Relaxed structures: AlP

Biaxial strain was applied to AlP in the (0001) plane. Positive strain is tensile. The atoms and the rest of the lattice relaxed, so that the only stress is the imposed one.

AlP (P63mc), -0.75% biaxial strain in the (0001) plane, relaxed in PBEsol (Quantum ESPRESSO):
{"group": "P6_3mc", "cell": {"a": 3.83, "c": 6.362}, "sites": [["Al", "2b", "1/3", "2/3", 0.499], ["P", "2b", "1/3", "2/3", 0.126]]}

AlP (P63mc), -0.75% biaxial strain in the (0001) plane, relaxed in LDA (VASP):
{"group": "P6_3mc", "cell": {"a": 3.811, "c": 6.336}, "sites": [["Al", "2b", "1/3", "2/3", 0.4989], ["P", "2b", "1/3", "2/3", 0.1261]]}

AlP (P63mc), -1.5% biaxial strain in the (0001) plane, relaxed in PBEsol (Quantum ESPRESSO):
{"group": "P6_3mc", "cell": {"a": 3.801, "c": 6.388}, "sites": [["Al", "2b", "1/3", "2/3", 0.498], ["P", "2b", "1/3", "2/3", 0.127]]}

AlP (P63mc), -1.5% biaxial strain in the (0001) plane, relaxed in LDA (VASP):
{"group": "P6_3mc", "cell": {"a": 3.783, "c": 6.362}, "sites": [["Al", "2b", "1/3", "2/3", 0.4979], ["P", "2b", "1/3", "2/3", 0.1271]]}

AlP (P63mc), -2.25% biaxial strain in the (0001) plane, relaxed in PBEsol (Quantum ESPRESSO):
{"group": "P6_3mc", "cell": {"a": 3.772, "c": 6.415}, "sites": [["Al", "2b", "1/3", "2/3", 0.497], ["P", "2b", "1/3", "2/3", 0.128]]}

AlP (P63mc), -2.25% biaxial strain in the (0001) plane, relaxed in LDA (VASP):
{"group": "P6_3mc", "cell": {"a": 3.754, "c": 6.389}, "sites": [["Al", "2b", "1/3", "2/3", 0.4969], ["P", "2b", "1/3", "2/3", 0.1281]]}

AlP (P63mc), -2.25% biaxial strain in the (0001) plane, other dimensions held, relaxed in PBEsol (Quantum ESPRESSO):
{"group": "P6_3mc", "cell": {"a": 3.772, "c": 6.335}, "sites": [["Al", "2b", "1/3", "2/3", 0.4979], ["P", "2b", "1/3", "2/3", 0.1271]]}

AlP (P63mc), -2.25% biaxial strain in the (0001) plane, other dimensions held, relaxed in LDA (VASP):
{"group": "P6_3mc", "cell": {"a": 3.754, "c": 6.314}, "sites": [["Al", "2b", "1/3", "2/3", 0.4978], ["P", "2b", "1/3", "2/3", 0.1272]]}
